Relaxed structures: IrTi4Al5

In IrTi4Al5, every Ir atom was replaced by Cu, Ru or Rh. Each began in the structure of IrTi4Al5, and the atoms and the lattice relaxed within its symmetry.

IrTi4Al5 (P4/mmm), relaxed in BEEF-vdW (VASP):
{"group": "P4/mmm", "cell": {"a": 2.866, "c": 19.262}, "sites": [["Al", "1d", 0.5, 0.5, 0.5], ["Al", "2h", 0.5, 0.5, 0.0836], ["Al", "2h", 0.5, 0.5, 0.2916], ["Ir", "1a", 0, 0, 0], ["Ti", "2g", 0, 0, 0.188], ["Ti", "2g", 0, 0, 0.3961]]}

IrTi4Al5 (P4/mmm), relaxed in r2SCAN+SOC (our DFT code):
{"group": "P4/mmm", "cell": {"a": 2.853, "c": 19.236}, "sites": [["Al", "1d", 0.5, 0.5, 0.5], ["Al", "2h", 0.5, 0.5, 0.0824], ["Al", "2h", 0.5, 0.5, 0.2909], ["Ir", "1a", 0, 0, 0], ["Ti", "2g", 0, 0, 0.1867], ["Ti", "2g", 0, 0, 0.3959]]}

IrTi4Al5 (P4/mmm), relaxed in HISS (our DFT code):
{"group": "P4/mmm", "cell": {"a": 2.834, "c": 19.356}, "sites": [["Al", "1d", 0.5, 0.5, 0.5], ["Al", "2h", 0.5, 0.5, 0.0816], ["Al", "2h", 0.5, 0.5, 0.2906], ["Ir", "1a", 0, 0, 0], ["Ti", "2g", 0, 0, 0.1851], ["Ti", "2g", 0, 0, 0.3959]]}

CuTi4Al5 (P4/mmm), relaxed in r2SCAN+SOC (our DFT code):
{"group": "P4/mmm", "cell": {"a": 2.831, "c": 19.246}, "sites": [["Al", "1d", 0.5, 0.5, 0.5], ["Al", "2h", 0.5, 0.5, 0.0834], ["Al", "2h", 0.5, 0.5, 0.2904], ["Cu", "1a", 0, 0, 0], ["Ti", "2g", 0, 0, 0.185], ["Ti", "2g", 0, 0, 0.3947]]}

CuTi4Al5 (P4/mmm), relaxed in HSE06 (our DFT code):
{"group": "P4/mmm", "cell": {"a": 2.824, "c": 19.408}, "sites": [["Al", "1d", 0.5, 0.5, 0.5], ["Al", "2h", 0.5, 0.5, 0.0856], ["Al", "2h", 0.5, 0.5, 0.2911], ["Cu", "1a", 0, 0, 0], ["Ti", "2g", 0, 0, 0.1859], ["Ti", "2g", 0, 0, 0.3946]]}

RuTi4Al5 (P4/mmm), relaxed in r2SCAN+SOC (our DFT code):
{"group": "P4/mmm", "cell": {"a": 2.896, "c": 18.666}, "sites": [["Al", "1d", 0.5, 0.5, 0.5], ["Al", "2h", 0.5, 0.5, 0.0784], ["Al", "2h", 0.5, 0.5, 0.289], ["Ru", "1a", 0, 0, 0], ["Ti", "2g", 0, 0, 0.1848], ["Ti", "2g", 0, 0, 0.3944]]}

RuTi4Al5 (P4/mmm), relaxed in HSE06 (our DFT code):
{"group": "P4/mmm", "cell": {"a": 2.889, "c": 18.708}, "sites": [["Al", "1d", 0.5, 0.5, 0.5], ["Al", "2h", 0.5, 0.5, 0.0765], ["Al", "2h", 0.5, 0.5, 0.2874], ["Ru", "1a", 0, 0, 0], ["Ti", "2g", 0, 0, 0.183], ["Ti", "2g", 0, 0, 0.3929]]}

RhTi4Al5 (P4/mmm), relaxed in PBEsol (our DFT code):
{"group": "P4/mmm", "cell": {"a": 2.838, "c": 19.048}, "sites": [["Al", "1d", 0.5, 0.5, 0.5], ["Al", "2h", 0.5, 0.5, 0.0822], ["Al", "2h", 0.5, 0.5, 0.2905], ["Rh", "1a", 0, 0, 0], ["Ti", "2g", 0, 0, 0.1861], ["Ti", "2g", 0, 0, 0.3956]]}

RhTi4Al5 (P4/mmm), relaxed in BEEF-vdW (VASP):
{"group": "P4/mmm", "cell": {"a": 2.865, "c": 19.202}, "sites": [["Al", "1d", 0.5, 0.5, 0.5], ["Al", "2h", 0.5, 0.5, 0.0828], ["Al", "2h", 0.5, 0.5, 0.2906], ["Rh", "1a", 0, 0, 0], ["Ti", "2g", 0, 0, 0.1862], ["Ti", "2g", 0, 0, 0.3956]]}

RhTi4Al5 (P4/mmm), relaxed in r2SCAN+SOC (our DFT code):
{"group": "P4/mmm", "cell": {"a": 2.854, "c": 19.14}, "sites": [["Al", "1d", 0.5, 0.5, 0.5], ["Al", "2h", 0.5, 0.5, 0.0814], ["Al", "2h", 0.5, 0.5, 0.2899], ["Rh", "1a", 0, 0, 0], ["Ti", "2g", 0, 0, 0.1848], ["Ti", "2g", 0, 0, 0.3953]]}

RhTi4Al5 (P4/mmm), relaxed in HSE06 (our DFT code):
{"group": "P4/mmm", "cell": {"a": 2.842, "c": 19.246}, "sites": [["Al", "1d", 0.5, 0.5, 0.5], ["Al", "2h", 0.5, 0.5, 0.081], ["Al", "2h", 0.5, 0.5, 0.2895], ["Rh", "1a", 0, 0, 0], ["Ti", "2g", 0, 0, 0.1837], ["Ti", "2g", 0, 0, 0.3954]]}

RhTi4Al5 (P4/mmm), relaxed in HISS (our DFT code):
{"group": "P4/mmm", "cell": {"a": 2.831, "c": 19.283}, "sites": [["Al", "1d", 0.5, 0.5, 0.5], ["Al", "2h", 0.5, 0.5, 0.081], ["Al", "2h", 0.5, 0.5, 0.2895], ["Rh", "1a", 0, 0, 0], ["Ti", "2g", 0, 0, 0.1834], ["Ti", "2g", 0, 0, 0.395]]}
